Relaxed structures: CuSnO2

Sheets with different numbers of (001) layers were taken from layered CuSnO2, stacked as in the bulk. Indices refer to the conventional cell of the ordered crystal (P4mm). Each sheet stands free in vacuum, and its atoms and in-plane lattice relaxed.

A sheet of CuSnO2 (P4mm), 2 layers, relaxed in PBE+D3(BJ) (GPAW):
8
Lattice="3.8313 0 0 0 3.8313 0 0 0 18.5778" pbc="T T F"
Cu 1.916 1.916 6.351
O 1.916 0 6.711
O 0 1.916 6.711
Sn 0 0 7.895
Cu 1.916 1.916 10.656
O 1.916 0 11.046
O 0 1.916 11.046
Sn 0 0 12.225
